Computed properties of RhNiP (F-43m)

This crystal was built from CuNiP (F-43m) by replacing Cu by Rh.

We optimised the atoms and lattice with plane-wave r2SCAN in our DFT code, keeping the symmetry. For comparison we relaxed it with PBEsol (our DFT code).

Computing times, on virtual CPUs of a shared AMD EPYC server
Method | k-points | One run
r2SCAN (our DFT code) | 11×11×11 | 23 s on 1 CPU
PBEsol (our DFT code) | 11×11×11 | 16 s on 1 CPU
LAK (VASP) | 11×11×11 | not given
HSE06 (our DFT code) | 9×9×9 | 44 s on 2 CPUs
RPA@r2SCAN (VASP) | n/a | not given
PBEsol+DMFT (w2dynamics) | 20×20×20 | not given
One run is the wall time to compute the 3-atom cell from scratch, at fixed geometry with those k-points, plus any analysis of its bands, orbitals and charges, which differs between methods. The RPA's time for a cell covers about twenty starts of its program, on the primitive cell and several k-meshes, which count as one run. DMFT's k-points and times are for primitive cells, which can have fewer atoms, and one run covers its bands and all the iterations of its loop.

The properties listed below are for a state with no moment on Ni. The formation energy's elemental references include orthorhombic P. The plasma energy is the unscreened one, from the bands' slopes on the Fermi surface, which was sampled on a fine grid of its own, and not on the k-mesh. It is not the plasmon's energy, which is shifted by transitions between bands. Among metals that have been measured, Drude fits to optical data mostly come within 10% of such values for simple and noble metals. They are up to about 40% lower for transition metals and their compounds, and lower still for strongly correlated ones. The resistivity is only the part that phonons cause in a perfect, ordered crystal, by the Boltzmann equation with harmonic phonons and no thermal expansion. In tests, half of 74 compounds measured 1.1 to 2 times r2SCAN's value, or 1.2 to 2.1 times PBEsol's, in part from their defects. A quarter measured more, carbides often several times as much, and a few about a third less than was computed.

The crystal is cubic (F-43m). Its primitive cell in extended XYZ format, in Å:
3
Lattice="0 2.6831 2.6831 2.6831 0 2.6831 2.6831 2.6831 0" pbc="T T T"
P 4.025 4.025 4.025
Ni 0 0 0
Rh 2.683 2.683 2.683

At 0 K, r2SCAN finds no imaginary vibration in a supercell of 192 atoms. The RPA's numerical error is about 5 meV per atom in a crystal with a clear gap and 15 in one without, or at times three times that, so it doesn't resolve smaller differences. Its formation energies count from magnetic elements whose own energies can be 0.1 to 0.2 eV per atom off. In RPA@r2SCAN (VASP), at the r2SCAN geometry, this crystal's formation energy from the elements is −0.538 eV/atom.

Method | Formation energy (eV/atom) | Volume per atom (Å³) | Resistivity from phonons at 300 K (mean over directions), in μΩ cm | Drude plasma energy (mean over directions), in eV
r2SCAN | −0.670 | 12.88 | 10.8 | 5.60
PBEsol | −0.678 | 12.73 | 10.4 | 5.58

It has no band gap in r2SCAN, and the states at the Fermi level are mainly Ni d, Rh d and P p. It has none in HSE06 either. Dynamical mean-field theory (PBEsol+DMFT in w2dynamics; U = 8.5 eV and J = 0.93 eV on Ni d; U = 4.5 eV and J = 0.67 eV on Rh d; a static U of 2 eV on P p) describes the paramagnet at 600 K. Such results depend on U and J, and some true Mott insulators stay metals. The paramagnet is a Fermi liquid. It has a mass enhancement of 1.2 and no large unscreened d moment.